Relaxed structures: Mg4Sc5Ni

Films of Mg4Sc5Ni were cut with (110) or (101) faces. Each has the bulk's composition, and bare surfaces. Indices refer to the conventional cell of the ordered crystal (P4/mmm). The in-plane lattice was held at the bulk's, and all atoms relaxed.

The (110) surface of Mg4Sc5Ni (P4/mmm), 9.0 Å film, spin-polarized, relaxed in r2SCAN:
40
Lattice="21.0573 0 0 0 4.5566 0 0 0 19.7831" pbc="T T F"
Mg 2.225 0 6.539
Mg 18.832 0 6.539
Sc 0 2.278 6.514
Sc 4.451 2.278 6.521
Sc 9.032 2.278 6.499
Sc 12.025 2.278 6.499
Sc 16.607 2.278 6.521
Mg 6.7 0 6.569
Mg 14.357 0 6.569
Ni 10.529 0 6.813
Ni 10.529 2.278 8.62
Sc 0 0 8.739
Sc 4.466 0 8.74
Sc 16.592 0 8.74
Mg 2.23 2.278 8.734
Mg 6.681 2.278 8.727
Mg 14.376 2.278 8.727
Mg 18.827 2.278 8.734
Sc 9.013 0 8.783
Sc 12.045 0 8.783
Mg 2.23 0 11.05
Mg 18.827 0 11.05
Sc 0 2.278 11.044
Sc 4.466 2.278 11.043
Sc 9.013 2.278 11
Sc 12.045 2.278 11
Sc 16.592 2.278 11.043
Mg 6.681 0 11.056
Mg 14.376 0 11.056
Ni 10.529 0 11.164
Ni 10.529 2.278 12.97
Mg 2.225 2.278 13.244
Mg 6.7 2.278 13.214
Mg 14.357 2.278 13.214
Mg 18.832 2.278 13.244
Sc 0 0 13.269
Sc 4.451 0 13.262
Sc 9.032 0 13.284
Sc 12.025 0 13.284
Sc 16.607 0 13.262

The (110) surface of Mg4Sc5Ni (P4/mmm), 9.0 Å film, spin-polarized, relaxed in PBEsol:
40
Lattice="20.7679 0 0 0 4.5271 0 0 0 19.7831" pbc="T T F"
Mg 2.198 0 6.549
Mg 18.57 0 6.549
Sc 8.902 2.264 6.519
Sc 11.865 2.264 6.519
Mg 6.605 0 6.563
Mg 14.163 0 6.563
Sc 0 2.264 6.557
Sc 4.393 2.264 6.554
Sc 16.375 2.264 6.554
Ni 10.384 0 6.824
Ni 10.384 2.264 8.6
Mg 2.207 2.264 8.748
Mg 6.599 2.264 8.73
Mg 14.169 2.264 8.73
Mg 18.561 2.264 8.748
Sc 0 0 8.762
Sc 4.423 0 8.754
Sc 8.889 0 8.796
Sc 11.879 0 8.796
Sc 16.345 0 8.754
Mg 2.207 0 11.036
Mg 18.561 0 11.036
Sc 0 2.264 11.021
Sc 4.423 2.264 11.029
Sc 8.889 2.264 10.987
Sc 11.879 2.264 10.987
Sc 16.345 2.264 11.029
Mg 6.599 0 11.053
Mg 14.169 0 11.053
Ni 10.384 0 11.184
Ni 10.384 2.264 12.96
Sc 0 0 13.226
Sc 4.393 0 13.229
Sc 16.375 0 13.229
Mg 2.198 2.264 13.234
Mg 6.605 2.264 13.22
Mg 14.163 2.264 13.22
Mg 18.57 2.264 13.234
Sc 8.902 0 13.264
Sc 11.865 0 13.264

The (101) surface of Mg4Sc5Ni (P4/mmm), 12.6 Å film, spin-polarized, relaxed in r2SCAN:
40
Lattice="21.3024 0 0 0 3.222 0 0 0 25.1901" pbc="T T F"
Mg 1.536 1.611 6.444
Sc 11.223 0 6.739
Mg 6.574 1.611 7.061
Sc 16.548 0 7.312
Sc 20.26 0 7.689
Sc 3.869 0 8.071
Mg 13.822 1.611 8.05
Ni 10.642 1.611 8.468
Sc 8.732 0 9.081
Mg 1.286 1.611 9.438
Mg 18.155 1.611 9.358
Sc 11.858 0 10.025
Mg 5.905 1.611 10.039
Sc 15.521 0 10.36
Sc 20.339 0 11.018
Ni 9.883 1.611 11.123
Sc 3.349 0 11.259
Sc 7.985 0 12.123
Mg 13.523 1.611 12.132
Mg 17.737 1.611 12.344
Mg 1.106 1.611 12.846
Sc 10.858 0 13.067
Mg 5.32 1.611 13.058
Sc 15.494 0 13.931
Ni 8.96 1.611 14.067
Sc 19.807 0 14.172
Sc 3.322 0 14.83
Sc 6.986 0 15.165
Mg 12.938 1.611 15.151
Mg 0.689 1.611 15.832
Mg 17.557 1.611 15.752
Sc 10.111 0 16.109
Ni 8.201 1.611 16.722
Sc 14.974 0 17.119
Mg 5.021 1.611 17.14
Sc 19.886 0 17.501
Sc 2.296 0 17.878
Mg 12.27 1.611 18.129
Sc 7.621 0 18.451
Mg 17.308 1.611 18.746

The (101) surface of Mg4Sc5Ni (P4/mmm), 12.6 Å film, spin-polarized, relaxed in PBEsol:
40
Lattice="21.0132 0 0 0 3.2012 0 0 0 25.1901" pbc="T T F"
Mg 1.549 1.601 6.493
Sc 10.969 0 6.763
Mg 6.582 1.601 7.065
Sc 16.319 0 7.394
Sc 19.987 0 7.729
Mg 13.585 1.601 8.036
Sc 3.883 0 8.096
Ni 10.502 1.601 8.492
Sc 8.61 0 9.124
Mg 17.907 1.601 9.391
Mg 1.276 1.601 9.451
Sc 11.707 0 10.045
Mg 5.834 1.601 10.059
Sc 15.303 0 10.359
Sc 20.07 0 11.03
Ni 9.756 1.601 11.129
Sc 3.3 0 11.248
Sc 7.871 0 12.133
Mg 13.35 1.601 12.138
Mg 17.487 1.601 12.353
Mg 1.101 1.601 12.837
Sc 10.717 0 13.057
Mg 5.238 1.601 13.052
Sc 15.288 0 13.942
Ni 8.832 1.601 14.061
Sc 19.531 0 14.16
Sc 3.284 0 14.831
Sc 6.881 0 15.145
Mg 12.754 1.601 15.131
Mg 17.312 1.601 15.739
Mg 0.681 1.601 15.799
Sc 9.977 0 16.066
Ni 8.086 1.601 16.698
Sc 14.705 0 17.094
Mg 5.002 1.601 17.154
Sc 19.614 0 17.461
Sc 2.269 0 17.796
Mg 12.005 1.601 18.126
Sc 7.618 0 18.427
Mg 17.039 1.601 18.697
